Relaxed structures: Ba2LaNbO6

In Ba2LaNbO6, one O atom in 24 (5-fold site) was replaced by P or S. All runs used one cell of 40 atoms, in which the atoms and the lattice relaxed.

P substituting for O (5-fold site) in Ba2LaNbO6 (C2/m), 1 in 24, spin-polarized, relaxed in HSE06:
40
Lattice="-3.442 6.0509 5.129 -3.442 -6.0509 5.129 10.5395 0 0.2275" pbc="T T T"
P 2.33 0 0.984
O -0.709 -1.579 1.483
Ba 7.089 0 1.544
O -0.709 1.579 1.483
O 4.744 -1.393 2.065
O 4.744 1.393 2.065
Nb 3.758 0 3.086
O 7.78 -1.594 3.663
Ba 0.116 0 3.697
O 7.78 1.594 3.663
O -0.309 -2.96 3.893
O 2.575 -1.384 3.882
O 2.575 1.384 3.882
O -0.309 2.96 3.893
Ba 5.346 -3.042 4.052
Ba 5.346 3.042 4.052
O 4.993 0 4.53
La -3.321 0 5.073
La 1.763 -3.126 5.337
La 1.763 3.126 5.337
O 3.963 -3.118 6.34
O -1.307 0 6.329
O 3.963 3.118 6.34
O -4.109 -1.699 6.579
Ba 3.49 0 6.649
O -4.109 1.699 6.579
Ba -1.725 -2.983 6.687
Ba -1.725 2.983 6.687
O 1.067 -1.436 6.89
O 1.067 1.436 6.89
Nb 0.067 0 7.806
Nb 5.356 -3.054 7.852
Nb 5.356 3.054 7.852
Ba -3.401 0 8.523
O 4.3 -1.63 8.693
O 4.3 1.63 8.693
O -1.023 -1.386 8.779
O -1.023 1.386 8.779
O 1.415 0 9.28
La 3.502 0 10.304

P substituting for O (5-fold site) in Ba2LaNbO6 (C2/m), 1 in 24, spin-polarized, relaxed in PBEsol:
40
Lattice="-3.4158 5.9995 5.1695 -3.4158 -5.9995 5.1695 10.4009 0 0.1898" pbc="T T T"
P 2.423 0 0.914
O -0.674 -1.55 1.475
Ba 6.975 0 1.493
O -0.674 1.55 1.475
O 4.655 -1.405 2.112
O 4.655 1.405 2.112
Nb 3.651 0 3.138
O 7.659 -1.552 3.6
O 7.659 1.552 3.6
Ba 0.06 0 3.652
O -0.276 -2.94 3.849
O -0.276 2.94 3.849
O 2.448 -1.382 3.886
O 2.448 1.382 3.886
Ba 5.256 -3.038 4.079
Ba 5.256 3.038 4.079
O 4.892 0 4.573
La -3.271 0 5.09
La 1.648 -3.126 5.387
La 1.648 3.126 5.387
O 3.865 -3.101 6.328
O 3.865 3.101 6.328
O -1.311 0 6.41
O -4.078 -1.696 6.561
O -4.078 1.696 6.561
Ba 3.41 0 6.688
Ba -1.737 -2.996 6.848
Ba -1.737 2.996 6.848
O 1.067 -1.443 6.98
O 1.067 1.443 6.98
Nb 5.24 -3.029 7.837
Nb 5.24 3.029 7.837
Nb 0.058 0 7.88
Ba -3.392 0 8.499
O 4.227 -1.592 8.695
O 4.227 1.592 8.695
O -1.024 -1.383 8.878
O -1.024 1.383 8.878
O 1.409 0 9.373
La 3.494 0 10.363

P substituting for O (5-fold site) in Ba2LaNbO6 (C2/m), 1 in 24, spin-polarized, relaxed in r2SCAN:
40
Lattice="-3.4561 6.0657 5.1516 -3.4561 -6.0657 5.1516 10.5578 0 0.2118" pbc="T T T"
P 2.353 0 0.969
O -0.706 -1.581 1.494
Ba 7.092 0 1.525
O -0.706 1.581 1.494
O 4.751 -1.403 2.071
O 4.751 1.403 2.071
Nb 3.744 0 3.091
O 7.787 -1.594 3.659
Ba 0.096 0 3.723
O 7.787 1.594 3.659
O -0.308 -2.974 3.91
O 2.562 -1.392 3.889
O 2.562 1.392 3.889
O -0.308 2.974 3.91
Ba 5.346 -3.053 4.065
Ba 5.346 3.053 4.065
O 4.991 0 4.54
La -3.337 0 5.088
La 1.739 -3.142 5.353
La 1.739 3.142 5.353
O -1.314 0 6.349
O 3.954 -3.126 6.354
O 3.954 3.126 6.354
O -4.131 -1.705 6.592
O -4.131 1.705 6.592
Ba -1.733 -2.993 6.713
Ba 3.485 0 6.665
Ba -1.733 2.993 6.713
O 1.067 -1.444 6.915
O 1.067 1.444 6.915
Nb 0.061 0 7.834
Nb 5.348 -3.06 7.865
Nb 5.348 3.06 7.865
Ba -3.425 0 8.541
O 4.3 -1.626 8.718
O 4.3 1.626 8.718
O -1.03 -1.391 8.814
O -1.03 1.391 8.814
O 1.415 0 9.316
La 3.505 0 10.343

S substituting for O (5-fold site) in Ba2LaNbO6 (C2/m), 1 in 24, relaxed in HSE06:
40
Lattice="-3.479 6.0619 5.0573 -3.479 -6.0619 5.0573 10.6266 0 0.2081" pbc="T T T"
S 2.196 0 1.047
O -0.769 -1.602 1.501
Ba 7.153 0 1.533
O -0.769 1.602 1.501
O 4.814 -1.393 1.951
O 4.814 1.393 1.951
Nb 3.83 0 2.932
O 7.81 -1.632 3.651
Ba 0.154 0 3.655
O 7.81 1.632 3.651
O 2.645 -1.393 3.759
O 2.645 1.393 3.759
O -0.366 -2.981 3.955
Ba 5.385 -3.038 3.954
O -0.366 2.981 3.955
Ba 5.385 3.038 3.954
O 5.031 0 4.399
La -3.372 0 5.039
La 1.817 -3.092 5.204
La 1.817 3.092 5.204
O -1.285 0 6.149
O 4.004 -3.062 6.257
O 4.004 3.062 6.257
Ba -1.737 -2.998 6.456
Ba 3.529 0 6.526
Ba -1.737 2.998 6.456
O -4.139 -1.679 6.572
O -4.139 1.679 6.572
O 1.095 -1.423 6.758
O 1.095 1.423 6.758
Nb 0.047 0 7.653
Nb 5.388 -3.042 7.761
Nb 5.388 3.042 7.761
Ba -3.416 0 8.544
O 4.307 -1.626 8.627
O -1.062 -1.398 8.582
O -1.062 1.398 8.582
O 4.307 1.626 8.627
O 1.34 0 9.171
La 3.454 0 10.157

S substituting for O (5-fold site) in Ba2LaNbO6 (C2/m), 1 in 24, relaxed in PBEsol:
40
Lattice="-3.4629 6.0236 5.0496 -3.4629 -6.0236 5.0496 10.553 0 0.1909" pbc="T T T"
S 2.196 0 1.02
O -0.726 -1.581 1.525
Ba 7.093 0 1.522
O -0.726 1.581 1.525
O 4.795 -1.396 1.945
O 4.795 1.396 1.945
Nb 3.79 0 2.917
O 7.717 -1.613 3.609
Ba 0.149 0 3.637
O 7.717 1.613 3.609
O 2.588 -1.397 3.721
O 2.588 1.397 3.721
Ba 5.341 -3.024 3.931
Ba 5.341 3.024 3.931
O -0.383 -2.965 3.984
O -0.383 2.965 3.984
O 4.976 0 4.411
La -3.35 0 5.029
La 1.783 -3.079 5.184
La 1.783 3.079 5.184
O -1.25 0 6.09
O 3.977 -3.046 6.21
O 3.977 3.046 6.21
Ba -1.73 -2.992 6.445
Ba -1.73 2.992 6.445
Ba 3.492 0 6.513
O -4.099 -1.665 6.563
O -4.099 1.665 6.563
O 1.118 -1.428 6.765
O 1.118 1.428 6.765
Nb 0.036 0 7.63
Nb 5.337 -3.022 7.732
Nb 5.337 3.022 7.732
O -1.094 -1.4 8.537
Ba -3.413 0 8.519
O -1.094 1.4 8.537
O 4.251 -1.601 8.592
O 4.251 1.601 8.592
O 1.292 0 9.185
La 3.408 0 10.134

S substituting for O (5-fold site) in Ba2LaNbO6 (C2/m), 1 in 24, relaxed in r2SCAN:
40
Lattice="-3.4954 6.0768 5.077 -3.4954 -6.0768 5.077 10.6575 0 0.1958" pbc="T T T"
S 2.205 0 1.045
O -0.768 -1.604 1.511
Ba 7.17 0 1.523
O -0.768 1.604 1.511
O 4.831 -1.4 1.951
O 4.831 1.4 1.951
Nb 3.833 0 2.932
O 7.827 -1.634 3.654
Ba 0.14 0 3.679
O 7.827 1.634 3.654
O 2.648 -1.402 3.765
O 2.648 1.402 3.765
O -0.368 -2.992 3.975
Ba 5.391 -3.048 3.964
O -0.368 2.992 3.975
Ba 5.391 3.048 3.964
O 5.04 0 4.411
La -3.391 0 5.056
La 1.807 -3.104 5.215
La 1.807 3.104 5.215
O -1.292 0 6.16
O 4.005 -3.069 6.272
O 4.005 3.069 6.272
Ba -1.746 -3.003 6.471
Ba 3.532 0 6.54
Ba -1.746 3.003 6.471
O -4.161 -1.682 6.591
O -4.161 1.682 6.591
O 1.095 -1.431 6.777
O 1.095 1.431 6.777
Nb 0.039 0 7.675
Nb 5.392 -3.048 7.777
Nb 5.392 3.048 7.777
O -1.075 -1.404 8.606
Ba -3.442 0 8.573
O -1.075 1.404 8.606
O 4.313 -1.625 8.652
O 4.313 1.625 8.652
O 1.333 0 9.202
La 3.451 0 10.188
